Triclinic Al2TaNbO8 from first principles

This crystal was derived from LuTaO4 (P2/c) by making a 2 + 2 superlattice of Ta and Nb (001) planes, then replacing Lu by Al.

Method
r2SCAN: meta-GGA DFT (VASP), gave the structure
HSE06: hybrid DFT (VASP), at the r2SCAN geometry
PBEsol: plane-wave DFT (VASP), relaxed for itself

Computing times, on virtual CPUs of a shared Intel Xeon server
Method | k-points | One run
r2SCAN (VASP) | 4×4×2 | 2.4 min on 8 CPUs
PBEsol (VASP) | 4×4×2 | 2.5 min on 2 CPUs
B3PW91 (VASP) | 2×2×1 | 5.2 min on 4 CPUs
HSE06 (VASP) | 2×2×1 | 7.1 min on 4 CPUs
HSE06+BSE (VASP) | 5×4×2 | 22 min on 16 CPUs
One run is the wall time to compute the 24-atom cell from scratch, at fixed geometry with those k-points, plus any analysis of its bands, orbitals and charges, which differs between methods. The time of a method with +BSE in its name includes its semilocal bands and screening, but not the run whose gap it borrows.

Structure
data_Al2TaNbO8
_symmetry_space_group_name_H-M 'P-1'
_symmetry_Int_Tables_number 2
_cell_length_a 4.532
_cell_length_b 5.453
_cell_length_c 9.755
_cell_angle_alpha 89.99
_cell_angle_beta 88.35
_cell_angle_gamma 89.98
loop_
_atom_site_label
_atom_site_fract_x
_atom_site_fract_y
_atom_site_fract_z
O1 0.2222 0.8894 0.0365
O2 0.777 0.1093 0.4653
O3 0.2252 0.1087 0.7853
O4 0.22 0.1114 0.2858
O5 0.264 0.6196 0.2944
O6 0.7316 0.3819 0.2068
O7 0.2658 0.3809 0.0442
O8 0.2667 0.3815 0.5432
Al1 0.0019 0.1563 0.6256
Al2 0.998 0.1543 0.1243
Nb1 0.4977 0.3093 0.3762
Ta1 0.4984 0.6822 0.1261

Properties
Property | Method and value
Band gap (eV) | r2SCAN gives 3.78, HSE06 gives 4.88, PBEsol gives 3.33
Formation energy (eV/atom) | r2SCAN gives −3.191, PBEsol gives −2.982
Volume per atom (Å³) | r2SCAN gives 10.04, PBEsol gives 10.04
Harmonic-mean electron mass (m_e) | PBEsol gives 1.604

In r2SCAN the gap is direct; the valence edge is mainly O p; the conduction edge is mainly Nb d. Excitons were added by the Bethe-Salpeter equation (HSE06+BSE, in VASP), on PBEsol bands moved rigidly to the gap of HSE06. In tests, such excitons' binding energies lay up to 35% above those of published calculations. The ions are held still. In a polar crystal their screening weakens the real binding, at times severalfold if it is well under 1 eV. The equation's k-mesh and limited bands can put its refractive index 5% off, or 10% near the absorption edge. HSE06's gap is often 1 to 3 eV too narrow in a wide-gap crystal, and about 1 eV in a thin film, which puts the excitons too low by as much, and an index up to 15% too high. In HSE06+BSE, the lowest direct exciton's binding energy is 0.73 eV and the mean refractive index at 589 nm is 2.25. The binding energy counts from the smallest direct gap, and that exciton is dark or weak.